Relaxed structures: MnMo7

Biaxial strain was applied to MnMo7 in the (100) plane. Positive strain is tensile. Indices refer to the conventional cell of the ordered crystal (P4/mmm). On the cubic axes of the simpler crystal in which Mn and Mo aren't told apart, (100) is of the type {110}. The atoms and the rest of the lattice relaxed, so that the only stress is the imposed one.

MnMo7 (P4/mmm), spin-polarized, relaxed in PBEsol (Quantum ESPRESSO):
{"group": "P4/mmm", "cell": {"a": 4.381, "c": 6.174}, "sites": [["Mn", "1a", 0, 0, 0], ["Mo", "1b", 0, 0, 0.5], ["Mo", "1c", 0.5, 0.5, 0], ["Mo", "1d", 0.5, 0.5, 0.5], ["Mo", "4i", 0, 0.5, 0.2484]]}

MnMo7 (P4/mmm), -0.8% biaxial strain in the (100) plane, spin-polarized, relaxed in PBEsol (Quantum ESPRESSO):
{"group": "Pmmm", "cell": {"a": 4.346, "b": 4.413, "c": 6.125}, "sites": [["Mn", "1a", 0, 0, 0], ["Mo", "1c", 0, 0, 0.5], ["Mo", "1f", 0.5, 0.5, 0], ["Mo", "1h", 0.5, 0.5, 0.5], ["Mo", "2r", 0, 0.5, 0.2484], ["Mo", "2s", 0.5, 0, 0.2479]]}

MnMo7 (P4/mmm), +0.8% biaxial strain in the (100) plane, spin-polarized, relaxed in PBEsol (Quantum ESPRESSO):
{"group": "Pmmm", "cell": {"a": 4.35, "b": 4.416, "c": 6.224}, "sites": [["Mn", "1a", 0, 0, 0], ["Mo", "1c", 0, 0, 0.5], ["Mo", "1f", 0.5, 0.5, 0], ["Mo", "1h", 0.5, 0.5, 0.5], ["Mo", "2r", 0, 0.5, 0.2489], ["Mo", "2s", 0.5, 0, 0.2485]]}

MnMo7 (P4/mmm), +1.6% biaxial strain in the (100) plane, spin-polarized, relaxed in PBEsol (Quantum ESPRESSO):
{"group": "Pmmm", "cell": {"a": 4.319, "b": 4.451, "c": 6.273}, "sites": [["Mn", "1a", 0, 0, 0], ["Mo", "1c", 0, 0, 0.5], ["Mo", "1f", 0.5, 0.5, 0], ["Mo", "1h", 0.5, 0.5, 0.5], ["Mo", "2r", 0, 0.5, 0.2493], ["Mo", "2s", 0.5, 0, 0.2485]]}

MnMo7 (P4/mmm), +1.6% biaxial strain in the (100) plane, other dimensions held, spin-polarized, relaxed in PBEsol (Quantum ESPRESSO):
{"group": "Pmmm", "cell": {"a": 4.381, "b": 4.451, "c": 6.273}, "sites": [["Mn", "1a", 0, 0, 0], ["Mo", "1c", 0, 0, 0.5], ["Mo", "1f", 0.5, 0.5, 0], ["Mo", "1h", 0.5, 0.5, 0.5], ["Mo", "2r", 0, 0.5, 0.2496], ["Mo", "2s", 0.5, 0, 0.2492]]}
